Tetragonal Ni8Pb2Sb from first principles

The starting structure is that of Pt8In2As (P4/mmm), with Pt replaced by Ni, As replaced by Sb, and In replaced by Pb.

VASP relaxed the atoms and the lattice in PBE, with PBE PAW potentials (Ni_pv, Sb, Pb_d), a 520 eV cutoff, Gaussian smearing of 0.1 eV and 7×7×3 k-points along the computed cell's own vectors. The spins are collinear and spin–orbit coupling is left out, so no moment has an orbital part. An atom's moment is the part within a sphere round it, so the atoms' moments needn't add up to the cell's.

Computing times, on virtual CPUs of a shared Intel Xeon server
Method | k-points | Work | Runs | Total CPU time
PBE (VASP) | 7×7×3 | 1 cell of 11 atoms, relaxed | 6 | 4.9 h
A total includes any relaxation, mostly from another method's geometry, and further runs for band edges, spin states, other properties or references, whose cells and meshes can differ.

The PBE formation energy is against the pure elements, each relaxed by the same method, and has no fitted corrections. In a test on known compounds, such values lay typically 0.05 eV per atom from measured enthalpies, and over 0.18 in one case of ten.

The crystal is tetragonal (P4/mmm). Its 11-atom cell in POSCAR format:
Ni8Pb2Sb
1.0
3.815 0 0
0 3.815 0
0 0 10.8404
Ni Sb Pb
8 1 2
Direct
0.5 0 0
0 0.5 0
0.5 0 0.6526
0 0.5 0.6526
0.5 0 0.3474
0 0.5 0.3474
0 0 0.8285
0 0 0.1715
0 0 0.5
0.5 0.5 0.8252
0.5 0.5 0.1748

Spin moments in μB, in the same order of atoms:
PBE: 0.00 0.00 0.00 0.00 0.00 0.00 0.00 0.00 0.00 0.00 0.00

Net spin moment of the 11-atom cell: PBE gives 0.00 μB
Formation energy: PBE gives 0.095 eV/atom
Volume: PBE gives 14.34 Å³ per atom

In PBE the state given has no atom with a moment of 0.1 μB or more, and no gap or one of under 0.1 eV. Its spins started with sizes of 1.5 μB on Ni. The crystal was first relaxed from a start with parallel spins, and two other patterns of signs were then tried at that geometry. Both ended with much the same moments as the first. An order that wasn't tried may lie lower. The relaxation kept the symmetry of the atoms and their starting spins. Any distortions of under 0.02 Å were then averaged out.

As the formation energy is positive, the crystal is unstable against its elements in this method.